Computed properties of Mn3Al5 (Cmmm)

The starting structure is a calculated one from the Alexandria database (agm002367964).

PBEsol: plane-wave DFT (GPAW), gave the structure
PET-OMat-S: machine-learned potential, relaxed for itself
r2SCAN: meta-GGA DFT (VASP), at the PBEsol geometry
MS-PBEl: meta-GGA DFT (VASP), at the PBEsol geometry

Computing times, on virtual CPUs of a shared Intel Xeon server
Method | k-points | One run
PBEsol (GPAW) | 8×4×4 | 3.7 min on 8 CPUs
r2SCAN (VASP) | 8×4×4 | not given
MS-PBEl (VASP) | 8×4×4 | not given
PET-OMat-S | n/a | under 1 s on 1 CPU
PBEsol+DMFT (w2dynamics) | 10×6×6 | not given
One run is the wall time to compute the 16-atom cell from scratch, at fixed geometry with those k-points, plus any analysis of its bands, orbitals and charges, which differs between methods. DMFT's k-points and times are for primitive cells, which can have fewer atoms, and one run covers its bands and all the iterations of its loop.

The formation energy's elemental references include antiferromagnetic fcc Mn. MS-PBEl is a meta-GGA “made simple”, meant for molecules on metals. The density of states is a broadened average over interpolated bands, and can be 20% or more from the value at the Fermi level itself. Bulk Mn3Al5 was computed with one antiparallel order, which can lower its symmetry. At its relaxed geometry under PBEsol, the parallel order ends about 25 meV per magnetic atom higher, and no other order was tried.

Property | Method and value
Formation energy (eV/atom) | PBEsol gives −0.193, PET-OMat-S gives −0.243
Volume per atom (Å³) | PBEsol gives 13.42, PET-OMat-S gives 13.77
Bulk modulus (GPa) | PET-OMat-S gives 112
Density of states within 0.4 eV of E_F (states/eV per atom) | PBEsol gives 0.55, r2SCAN gives 0.37, MS-PBEl gives 0.42

It has no band gap in PBEsol, and the states at the Fermi level are mainly Mn d. Dynamical mean-field theory (PBEsol+DMFT in w2dynamics; U = 6 eV and J = 0.76 eV on Mn d) describes the paramagnet at 600 K. Such results depend on U and J. The paramagnet is a bad metal, in which d electrons of Mn scatter too strongly to form quasiparticles, so it has no mass enhancement. It has unscreened d moments of up to 2.3 μB.

At 0 K, PET-OMat-S finds no imaginary vibration in a supercell of 32 atoms.

The crystal is orthorhombic (Cmmm). Its 16-atom cell in POSCAR format:
Mn3Al5
1.0
0 0 -3.7647
0 -7.5311 0
-7.5737 0 0
Al Mn
10 6
Direct
0 0.5 0
0 0.75 0.25
0 0.75 0.75
0.5 0.7724 0
0.5 0.2276 0
0 0 0.5
0 0.25 0.75
0 0.25 0.25
0.5 0.2724 0.5
0.5 0.7276 0.5
0 0 0
0.5 0.5 0.7652
0.5 0.5 0.2348
0 0.5 0.5
0.5 0 0.2652
0.5 0 0.7348